Relaxed structures: Sb4SeTe5

Hydrostatic pressure was applied to Sb4SeTe5. The atoms and the lattice relaxed at each pressure.

Sb4SeTe5 (Imm2), relaxed in r2SCAN (VASP):
{"group": "Imm2", "cell": {"a": 4.331, "b": 6.28, "c": 22.795}, "sites": [["Sb", "2b", 0, 0.5, 0.1068], ["Sb", "2b", 0, 0.5, 0.2969], ["Sb", "2b", 0, 0.5, 0.6976], ["Sb", "2b", 0, 0.5, 0.9006], ["Se", "2a", 0, 0, 0.6918], ["Te", "2a", 0, 0, 0.1078], ["Te", "2a", 0, 0, 0.3064], ["Te", "2a", 0, 0, 0.5052], ["Te", "2a", 0, 0, 0.8877], ["Te", "2b", 0, 0.5, 0.4991]]}

Sb4SeTe5 (Imm2), relaxed in r2SCAN-L (VASP):
{"group": "Imm2", "cell": {"a": 4.26, "b": 6.346, "c": 23.338}, "sites": [["Sb", "2b", 0, 0.5, 0.1065], ["Sb", "2b", 0, 0.5, 0.3001], ["Sb", "2b", 0, 0.5, 0.6953], ["Sb", "2b", 0, 0.5, 0.9012], ["Se", "2a", 0, 0, 0.6879], ["Te", "2a", 0, 0, 0.1081], ["Te", "2a", 0, 0, 0.3096], ["Te", "2a", 0, 0, 0.5042], ["Te", "2a", 0, 0, 0.8884], ["Te", "2b", 0, 0.5, 0.4987]]}

Sb4SeTe5 (Imm2), at 1.5 GPa, relaxed in r2SCAN (VASP):
{"group": "Imm2", "cell": {"a": 4.28, "b": 6.2, "c": 22.619}, "sites": [["Sb", "2b", 0, 0.5, 0.1065], ["Sb", "2b", 0, 0.5, 0.2953], ["Sb", "2b", 0, 0.5, 0.6989], ["Sb", "2b", 0, 0.5, 0.9011], ["Se", "2a", 0, 0, 0.694], ["Te", "2a", 0, 0, 0.1072], ["Te", "2a", 0, 0, 0.3049], ["Te", "2a", 0, 0, 0.5054], ["Te", "2a", 0, 0, 0.8878], ["Te", "2b", 0, 0.5, 0.4989]]}

Sb4SeTe5 (Imm2), at 1.5 GPa, relaxed in PBEsol (VASP):
{"group": "Imm2", "cell": {"a": 4.156, "b": 6.122, "c": 22.716}, "sites": [["Sb", "2b", 0, 0.5, 0.1066], ["Sb", "2b", 0, 0.5, 0.294], ["Sb", "2b", 0, 0.5, 0.6995], ["Sb", "2b", 0, 0.5, 0.9018], ["Se", "2a", 0, 0, 0.6963], ["Te", "2a", 0, 0, 0.1052], ["Te", "2a", 0, 0, 0.3036], ["Te", "2a", 0, 0, 0.5054], ["Te", "2a", 0, 0, 0.8891], ["Te", "2b", 0, 0.5, 0.4984]]}

Sb4SeTe5 (Imm2), at 1.5 GPa, relaxed in r2SCAN-L (VASP):
{"group": "Imm2", "cell": {"a": 4.199, "b": 6.229, "c": 23.15}, "sites": [["Sb", "2b", 0, 0.5, 0.1062], ["Sb", "2b", 0, 0.5, 0.2969], ["Sb", "2b", 0, 0.5, 0.6976], ["Sb", "2b", 0, 0.5, 0.9011], ["Se", "2a", 0, 0, 0.692], ["Te", "2a", 0, 0, 0.1075], ["Te", "2a", 0, 0, 0.3066], ["Te", "2a", 0, 0, 0.5055], ["Te", "2a", 0, 0, 0.8878], ["Te", "2b", 0, 0.5, 0.4988]]}

Sb4SeTe5 (Imm2), at 3 GPa, relaxed in r2SCAN (VASP):
{"group": "Imm2", "cell": {"a": 4.194, "b": 6.137, "c": 22.709}, "sites": [["Sb", "2b", 0, 0.5, 0.1062], ["Sb", "2b", 0, 0.5, 0.2947], ["Sb", "2b", 0, 0.5, 0.6995], ["Sb", "2b", 0, 0.5, 0.9014], ["Se", "2a", 0, 0, 0.6953], ["Te", "2a", 0, 0, 0.1066], ["Te", "2a", 0, 0, 0.3042], ["Te", "2a", 0, 0, 0.5054], ["Te", "2a", 0, 0, 0.8882], ["Te", "2b", 0, 0.5, 0.4987]]}

Sb4SeTe5 (Imm2), at 3 GPa, relaxed in PBEsol (VASP) (doubtful: it relaxed to a cell whose proportions differ from the given one's by over 8%):
{"group": "Imm2", "cell": {"a": 3.962, "b": 6.089, "c": 23.296}, "sites": [["Sb", "2b", 0, 0.5, 0.1066], ["Sb", "2b", 0, 0.5, 0.2945], ["Sb", "2b", 0, 0.5, 0.6991], ["Sb", "2b", 0, 0.5, 0.9017], ["Se", "2a", 0, 0, 0.697], ["Te", "2a", 0, 0, 0.1045], ["Te", "2a", 0, 0, 0.3032], ["Te", "2a", 0, 0, 0.5055], ["Te", "2a", 0, 0, 0.8897], ["Te", "2b", 0, 0.5, 0.4982]]}

Sb4SeTe5 (Imm2), at 3 GPa, relaxed in r2SCAN-L (VASP):
{"group": "Imm2", "cell": {"a": 4.127, "b": 6.161, "c": 23.114}, "sites": [["Sb", "2b", 0, 0.5, 0.106], ["Sb", "2b", 0, 0.5, 0.2958], ["Sb", "2b", 0, 0.5, 0.6985], ["Sb", "2b", 0, 0.5, 0.9013], ["Se", "2a", 0, 0, 0.6938], ["Te", "2a", 0, 0, 0.1069], ["Te", "2a", 0, 0, 0.3054], ["Te", "2a", 0, 0, 0.5057], ["Te", "2a", 0, 0, 0.8879], ["Te", "2b", 0, 0.5, 0.4987]]}

Sb4SeTe5 (Imm2), at 4.5 GPa, relaxed in r2SCAN (VASP):
{"group": "Imm2", "cell": {"a": 4.142, "b": 6.095, "c": 22.634}, "sites": [["Sb", "2b", 0, 0.5, 0.1061], ["Sb", "2b", 0, 0.5, 0.2943], ["Sb", "2b", 0, 0.5, 0.6997], ["Sb", "2b", 0, 0.5, 0.9016], ["Se", "2a", 0, 0, 0.6959], ["Te", "2a", 0, 0, 0.1061], ["Te", "2a", 0, 0, 0.3038], ["Te", "2a", 0, 0, 0.5054], ["Te", "2a", 0, 0, 0.8885], ["Te", "2b", 0, 0.5, 0.4985]]}

Sb4SeTe5 (Imm2), at 4.5 GPa, relaxed in PBEsol (VASP) (doubtful: it relaxed to a cell whose proportions differ from the given one's by over 8%):
{"group": "Imm2", "cell": {"a": 3.862, "b": 6.03, "c": 23.514}, "sites": [["Sb", "2b", 0, 0.5, 0.1064], ["Sb", "2b", 0, 0.5, 0.2942], ["Sb", "2b", 0, 0.5, 0.6994], ["Sb", "2b", 0, 0.5, 0.902], ["Se", "2a", 0, 0, 0.698], ["Te", "2a", 0, 0, 0.1041], ["Te", "2a", 0, 0, 0.3024], ["Te", "2a", 0, 0, 0.5054], ["Te", "2a", 0, 0, 0.8902], ["Te", "2b", 0, 0.5, 0.4979]]}

Sb4SeTe5 (Imm2), at 4.5 GPa, relaxed in r2SCAN-L (VASP):
{"group": "Imm2", "cell": {"a": 4.055, "b": 6.118, "c": 23.105}, "sites": [["Sb", "2b", 0, 0.5, 0.1059], ["Sb", "2b", 0, 0.5, 0.2954], ["Sb", "2b", 0, 0.5, 0.6988], ["Sb", "2b", 0, 0.5, 0.9015], ["Se", "2a", 0, 0, 0.6947], ["Te", "2a", 0, 0, 0.1064], ["Te", "2a", 0, 0, 0.3048], ["Te", "2a", 0, 0, 0.5057], ["Te", "2a", 0, 0, 0.8883], ["Te", "2b", 0, 0.5, 0.4985]]}
